Computed properties of In6AlN2As5 (Cm)

In6AlN2As5 was built from In6AlP2As5 (Cm; itself made from InAs by substitution) by replacing P by N.

How was it computed?
VASP relaxed the cell in r2SCAN, with PBE PAW potentials (N, Al, As, In_d), a 520 eV cutoff, Gaussian smearing of 0.02 eV. A copy was also relaxed with PBEsol (VASP) and the machine-learned potential PET-OMat-S.

Computing times, on virtual CPUs of a shared server
Method | k-points | One run
r2SCAN (VASP) | 6×6×3 | 3.5 min on 12 CPUs
PBEsol (VASP) | 6×6×3 | 3.9 min on 6 CPUs
TPSS (VASP) | 6×6×3 | 5 min on 6 CPUs
PET-OMat-S | n/a | under 1 s on 1 CPU
One run is the wall time to compute the 14-atom cell from scratch, at fixed geometry with those k-points, plus any analysis of its bands, orbitals and charges, which differs between methods.

Where are the atoms?
The crystal is monoclinic (Cm). Its primitive cell in POSCAR format:
In6AlN2As5
1.0
0 -4.0471 0
-8.7134 2.0235 -0.0717
3.5945 0 -9.2293
Al N As In
1 2 5 6
Direct
0.8522 0.7043 0.8266
0.5735 0.147 0.6931
0.1421 0.2842 0.4426
0.9971 0.9942 0.9782
0.704 0.408 0.1527
0.2788 0.5576 0.8524
0.8555 0.7111 0.5854
0.442 0.8841 0.2944
0.5723 0.1446 0.9136
0.1269 0.2538 0.6545
0.6984 0.3967 0.4172
0.2889 0.5778 0.123
0.4428 0.8857 0.5567
0.0254 0.0508 0.2595

Al has 4 As at 2.41 to 2.45 Å.

What does the calculation predict?
Method | Formation energy (eV/atom) | Volume per atom (Å³) | Bulk modulus (GPa)
r2SCAN | −0.241 | 23.32 | n/a
PBEsol | −0.082 | 23.11 | n/a
PET-OMat-S | −0.095 | 24.16 | 61

It has no band gap in r2SCAN. The tight-binding model GFN1-xTB has no result, as it failed a test of convergence.

What is known of its stability?
At 0 K, PET-OMat-S finds no imaginary vibration in a supercell of 56 atoms.